Relaxed structures: Zr2TiAl

In Zr2TiAl, every Zr atom was replaced by Sc, Ni, Hf or Au. Each began in the structure of Zr2TiAl, and the atoms and the lattice relaxed within its symmetry.

Zr2TiAl (Fm-3m), spin-polarized, relaxed in PBEsol (our DFT code):
{"group": "Fm-3m", "cell": {"a": 6.748}, "sites": [["Al", "4b", 0, 0, 0.5], ["Ti", "4a", 0, 0, 0], ["Zr", "8c", 0.25, 0.25, 0.25]]}

Zr2TiAl (Fm-3m), spin-polarized, relaxed in LDA (VASP) (doubtful):
{"group": "Fm-3m", "cell": {"a": 6.673}, "sites": [["Al", "4b", 0, 0, 0.5], ["Ti", "4a", 0, 0, 0], ["Zr", "8c", 0.25, 0.25, 0.25]]}

Sc2TiAl (Fm-3m), spin-polarized, relaxed in LDA (VASP):
{"group": "Fm-3m", "cell": {"a": 6.71}, "sites": [["Al", "4b", 0, 0, 0.5], ["Sc", "8c", 0.25, 0.25, 0.25], ["Ti", "4a", 0, 0, 0]]}

Sc2TiAl (Fm-3m), spin-polarized, relaxed in r2SCAN (our DFT code) (doubtful):
{"group": "Fm-3m", "cell": {"a": 6.901}, "sites": [["Al", "4b", 0, 0, 0.5], ["Sc", "8c", 0.25, 0.25, 0.25], ["Ti", "4a", 0, 0, 0]]}

Sc2TiAl (Fm-3m), spin-polarized, relaxed in HSE06 (our DFT code) (doubtful):
{"group": "Fm-3m", "cell": {"a": 6.912}, "sites": [["Al", "4b", 0, 0, 0.5], ["Sc", "8c", 0.25, 0.25, 0.25], ["Ti", "4a", 0, 0, 0]]}

Hf2TiAl (Fm-3m), spin-polarized, relaxed in LDA (VASP) (doubtful):
{"group": "Fm-3m", "cell": {"a": 6.61}, "sites": [["Al", "4b", 0, 0, 0.5], ["Hf", "8c", 0.25, 0.25, 0.25], ["Ti", "4a", 0, 0, 0]]}

Hf2TiAl (Fm-3m), spin-polarized, relaxed in r2SCAN (our DFT code) (doubtful):
{"group": "Fm-3m", "cell": {"a": 6.772}, "sites": [["Al", "4b", 0, 0, 0.5], ["Hf", "8c", 0.25, 0.25, 0.25], ["Ti", "4a", 0, 0, 0]]}

Hf2TiAl (Fm-3m), spin-polarized, relaxed in HSE06 (our DFT code) (doubtful):
{"group": "Fm-3m", "cell": {"a": 6.788}, "sites": [["Al", "4b", 0, 0, 0.5], ["Hf", "8c", 0.25, 0.25, 0.25], ["Ti", "4a", 0, 0, 0]]}

Au2TiAl (Fm-3m), held on the lattice of Zr2TiAl, relaxed in PBEsol (our DFT code):
{"group": "Fm-3m", "cell": {"a": 6.748}, "sites": [["Al", "4b", 0, 0, 0.5], ["Au", "8c", 0.25, 0.25, 0.25], ["Ti", "4a", 0, 0, 0]]}

Au2TiAl (Fm-3m), held on the lattice of Zr2TiAl, relaxed in LDA (VASP):
{"group": "Fm-3m", "cell": {"a": 6.673}, "sites": [["Al", "4b", 0, 0, 0.5], ["Au", "8c", 0.25, 0.25, 0.25], ["Ti", "4a", 0, 0, 0]]}

Au2TiAl (Fm-3m), held on the lattice of Zr2TiAl, relaxed in r2SCAN (our DFT code):
{"group": "Fm-3m", "cell": {"a": 6.855}, "sites": [["Al", "4b", 0, 0, 0.5], ["Au", "8c", 0.25, 0.25, 0.25], ["Ti", "4a", 0, 0, 0]]}

Au2TiAl (Fm-3m), held on the lattice of Zr2TiAl, relaxed in HSE06 (our DFT code):
{"group": "Fm-3m", "cell": {"a": 6.845}, "sites": [["Al", "4b", 0, 0, 0.5], ["Au", "8c", 0.25, 0.25, 0.25], ["Ti", "4a", 0, 0, 0]]}
